Computed properties of CsRb4AgO2Te (P4/mmm)

CsRb4AgO2Te was built from Cs5AgO2Te (P4/mmm) by replacing 80% of the Cs by Rb in an ordered pattern.

The geometry is from r2SCAN (500 eV cutoff) under symmetry constraints. Single-point runs followed with the hybrid HSE06. Values from PBEsol and the machine-learned potential MACE-MPA-0 follow a separate relaxation.

Computing times, on virtual CPUs of a shared AMD EPYC server
Method | k-points | One run
r2SCAN | 4×4×3 | 37 s on 1 CPU
PBEsol | 4×4×3 | 31 s on 1 CPU
r2SCAN+D4 | 4×4×3 | 19 s on 1 CPU
HSE06 | 2×2×2 | 48 s on 1 CPU
MACE-MPA-0 | n/a | under 1 s on 1 CPU
One run is the wall time to compute the 9-atom cell from scratch, at fixed geometry with those k-points, plus any analysis of its bands, orbitals and charges, which differs between methods.

Spin-orbit coupling is left out of the properties listed below, though the crystal holds Te.

Property | r2SCAN | HSE06 | PBEsol | MACE-MPA-0
Band gap (eV) | 1.57 | 2.41 | 1.35 | n/a
Formation energy (eV/atom) | −1.113 | n/a | −0.987 | −1.027
Volume per atom (Å³) | 35.27 | n/a | 34.13 | 36.05
Mean static permittivity | 7.7 | n/a | 8.5 | n/a
Bulk modulus (GPa) | n/a | n/a | 22 | 19
Harmonic-mean electron mass (m_e) | 0.643 | n/a | 0.533 | n/a

In r2SCAN the gap is nearly direct; the valence edge is mainly O p; the conduction edge is mainly Rb s.

At 0 K, r2SCAN finds no imaginary vibration at the zone centre.

data_CsRb4AgO2Te
_symmetry_space_group_name_H-M 'P4/mmm'
_symmetry_Int_Tables_number 123
_cell_length_a 5.681
_cell_length_b 5.681
_cell_length_c 9.838
_cell_angle_alpha 90
_cell_angle_beta 90
_cell_angle_gamma 90
loop_
_atom_site_label
_atom_site_fract_x
_atom_site_fract_y
_atom_site_fract_z
O1 0 0 0.2958
Ag1 0 0 0.5
Te1 0.5 0.5 0
Cs1 0 0 0
Rb1 0 0.5 0.2614

Cs has 2 O at 2.91 and 4 Te at 4.02 Å; Rb has 2 O at 2.86 and 2 Te at 3.83 Å.